Relaxed structures: PtAg

Films of PtAg with (110) faces were cut to different thicknesses. Each has the bulk's composition, and bare surfaces. Indices refer to the conventional cell of the ordered crystal (P4/nmm). On the cubic axes of the simpler crystal in which Ag and Pt aren't told apart, (110) is of the type {100}. The in-plane lattice was held at the bulk's, and all atoms relaxed.

PtAg (P4/nmm), relaxed in r2SCAN:
{"group": "P4/nmm", "origin": 2, "cell": {"a": 2.788, "c": 8.301}, "sites": [["Ag", "2c", 0.25, 0.25, 0.3702], ["Pt", "2c", 0.25, 0.25, 0.8811]]}

PtAg (P4/nmm), relaxed in PBEsol:
{"group": "P4/nmm", "origin": 2, "cell": {"a": 2.774, "c": 8.175}, "sites": [["Ag", "2c", 0.25, 0.25, 0.371], ["Pt", "2c", 0.25, 0.25, 0.8808]]}

The (110) surface of PtAg (P4/nmm), 3.9 Å film, relaxed in r2SCAN:
8
Lattice="8.3001 0 0 0 3.9433 0 0 0 14.9634" pbc="T T F"
Ag 5.245 0.986 6.463
Ag 3.055 2.957 6.463
Pt 0.965 0.986 6.58
Pt 7.335 2.957 6.58
Pt 7.335 0.986 8.383
Pt 0.965 2.957 8.383
Ag 3.055 0.986 8.501
Ag 5.245 2.957 8.501

The (110) surface of PtAg (P4/nmm), 3.9 Å film, relaxed in PBEsol:
8
Lattice="8.1748 0 0 0 3.9227 0 0 0 14.9634" pbc="T T F"
Ag 5.156 0.981 6.474
Ag 3.019 2.942 6.474
Pt 0.956 0.981 6.581
Pt 7.219 2.942 6.581
Pt 7.219 0.981 8.382
Pt 0.956 2.942 8.382
Ag 3.019 0.981 8.489
Ag 5.156 2.942 8.489

The (110) surface of PtAg (P4/nmm), 5.9 Å film, relaxed in r2SCAN:
12
Lattice="8.3001 0 0 0 3.9433 0 0 0 16.9267" pbc="T T F"
Ag 5.253 0.986 6.369
Ag 3.047 2.957 6.369
Pt 0.968 0.986 6.668
Pt 7.332 2.957 6.668
Ag 3.171 0.986 8.463
Pt 7.173 0.986 8.463
Pt 1.127 2.957 8.463
Ag 5.129 2.957 8.463
Pt 0.968 0.986 10.259
Pt 7.332 2.957 10.259
Ag 5.253 0.986 10.557
Ag 3.047 2.957 10.557

The (110) surface of PtAg (P4/nmm), 5.9 Å film, relaxed in PBEsol:
12
Lattice="8.1748 0 0 0 3.9227 0 0 0 16.9267" pbc="T T F"
Ag 5.171 0.981 6.399
Ag 3.004 2.942 6.399
Pt 0.949 0.981 6.656
Pt 7.226 2.942 6.656
Ag 3.116 0.981 8.463
Pt 7.081 0.981 8.463
Pt 1.094 2.942 8.463
Ag 5.059 2.942 8.463
Pt 0.949 0.981 10.271
Pt 7.226 2.942 10.271
Ag 5.171 0.981 10.528
Ag 3.004 2.942 10.528

The (110) surface of PtAg (P4/nmm), 7.9 Å film, relaxed in r2SCAN:
16
Lattice="8.3001 0 0 0 3.9433 0 0 0 18.8901" pbc="T T F"
Ag 5.31 0.986 6.359
Ag 2.99 2.957 6.359
Pt 0.95 0.986 6.665
Pt 7.35 2.957 6.665
Ag 3.147 0.986 8.392
Ag 5.153 2.957 8.392
Pt 7.234 0.986 8.514
Pt 1.066 2.957 8.514
Pt 1.066 0.986 10.376
Pt 7.234 2.957 10.376
Ag 5.153 0.986 10.498
Ag 3.147 2.957 10.498
Pt 7.35 0.986 12.225
Pt 0.95 2.957 12.225
Ag 2.99 0.986 12.531
Ag 5.31 2.957 12.531

The (110) surface of PtAg (P4/nmm), 7.9 Å film, relaxed in PBEsol:
16
Lattice="8.1748 0 0 0 3.9227 0 0 0 18.8901" pbc="T T F"
Ag 5.212 0.981 6.396
Ag 2.963 2.942 6.396
Pt 0.939 0.981 6.664
Pt 7.236 2.942 6.664
Ag 3.097 0.981 8.407
Ag 5.078 2.942 8.407
Pt 7.132 0.981 8.512
Pt 1.042 2.942 8.512
Pt 1.042 0.981 10.378
Pt 7.132 2.942 10.378
Ag 5.078 0.981 10.483
Ag 3.097 2.942 10.483
Pt 7.236 0.981 12.226
Pt 0.939 2.942 12.226
Ag 2.963 0.981 12.494
Ag 5.212 2.942 12.494
